Relaxed structures: Pt2CuAl

The amount of Li in Pt2CuAl was varied, by putting it in place of one Al atom in cells of 32 and 16 atoms. In each cell the atoms and the lattice relaxed.

Pt2CuAl (P4/mmm), relaxed in r2SCAN+SOC:
{"group": "P4/mmm", "cell": {"a": 3.962, "c": 3.497}, "sites": [["Al", "1c", 0.5, 0.5, 0], ["Cu", "1a", 0, 0, 0], ["Pt", "2e", 0, 0.5, 0.5]]}

Li substituting for Al in Pt2CuAl (P4/mmm), 12.5% Li, relaxed in r2SCAN:
{"group": "I4/mmm", "cell": {"a": 7.937, "c": 13.91}, "sites": [["Al", "2a", 0, 0, 0], ["Al", "4c", 0, 0.5, 0], ["Al", "4d", 0, 0.5, 0.25], ["Al", "4e", 0, 0, 0.252], ["Cu", "8f", 0.25, 0.25, 0.25], ["Cu", "8h", 0.2455, 0.2455, 0.5], ["Li", "2b", 0, 0, 0.5], ["Pt", "16n", 0, 0.2487, 0.1237], ["Pt", "16n", 0, 0.2522, 0.3726]]}

Li substituting for Al in Pt2CuAl (P4/mmm), 12.5% Li, relaxed in PBEsol:
{"group": "I4/mmm", "cell": {"a": 7.881, "c": 13.958}, "sites": [["Al", "2b", 0, 0, 0.5], ["Al", "4c", 0, 0.5, 0], ["Al", "4d", 0, 0.5, 0.25], ["Al", "4e", 0, 0, 0.2482], ["Cu", "8f", 0.25, 0.25, 0.25], ["Cu", "8h", 0.2459, 0.2459, 0], ["Li", "2a", 0, 0, 0], ["Pt", "16n", 0, 0.2489, 0.376], ["Pt", "16n", 0, 0.2516, 0.1269]]}

Li substituting for Al in Pt2CuAl (P4/mmm), 12.5% Li, relaxed in r2SCAN+SOC:
{"group": "I4/mmm", "cell": {"a": 7.917, "c": 13.954}, "sites": [["Al", "2a", 0, 0, 0], ["Al", "4c", 0, 0.5, 0], ["Al", "4d", 0, 0.5, 0.25], ["Al", "4e", 0, 0, 0.2519], ["Cu", "8f", 0.25, 0.25, 0.25], ["Cu", "8h", 0.2455, 0.2455, 0.5], ["Li", "2b", 0, 0, 0.5], ["Pt", "16n", 0, 0.2488, 0.1238], ["Pt", "16n", 0, 0.2519, 0.3727]]}

Li substituting for Al in Pt2CuAl (P4/mmm), 12.5% Li, relaxed in HSE06:
{"group": "I4/mmm", "cell": {"a": 7.956, "c": 13.873}, "sites": [["Al", "2a", 0, 0, 0], ["Al", "4c", 0, 0.5, 0], ["Al", "4d", 0, 0.5, 0.25], ["Al", "4e", 0, 0, 0.2522], ["Cu", "8f", 0.25, 0.25, 0.25], ["Cu", "8h", 0.245, 0.245, 0.5], ["Li", "2b", 0, 0, 0.5], ["Pt", "16n", 0, 0.2485, 0.1234], ["Pt", "16n", 0, 0.2527, 0.3723]]}

Li substituting for Al in Pt2CuAl (P4/mmm), 25% Li, relaxed in r2SCAN:
{"group": "I4/mmm", "cell": {"a": 7.927, "c": 6.951}, "sites": [["Al", "2b", 0, 0, 0.5], ["Al", "4c", 0, 0.5, 0], ["Cu", "8h", 0.2413, 0.2413, 0], ["Li", "2a", 0, 0, 0], ["Pt", "16n", 0, 0.251, 0.2603]]}

Li substituting for Al in Pt2CuAl (P4/mmm), 25% Li, relaxed in PBEsol:
{"group": "I4/mmm", "cell": {"a": 7.877, "c": 6.955}, "sites": [["Al", "2b", 0, 0, 0.5], ["Al", "4c", 0, 0.5, 0], ["Cu", "8h", 0.2423, 0.2423, 0], ["Li", "2a", 0, 0, 0], ["Pt", "16n", 0, 0.2506, 0.2588]]}

Li substituting for Al in Pt2CuAl (P4/mmm), 25% Li, relaxed in r2SCAN+SOC:
{"group": "I4/mmm", "cell": {"a": 7.903, "c": 6.976}, "sites": [["Al", "2b", 0, 0, 0.5], ["Al", "4c", 0, 0.5, 0], ["Cu", "8h", 0.2417, 0.2417, 0], ["Li", "2a", 0, 0, 0], ["Pt", "16n", 0, 0.2508, 0.2596]]}

Li substituting for Al in Pt2CuAl (P4/mmm), 25% Li, relaxed in HSE06:
{"group": "I4/mmm", "cell": {"a": 7.935, "c": 6.961}, "sites": [["Al", "2b", 0, 0, 0.5], ["Al", "4c", 0, 0.5, 0], ["Cu", "8h", 0.2401, 0.2401, 0], ["Li", "2a", 0, 0, 0], ["Pt", "16n", 0, 0.2513, 0.262]]}
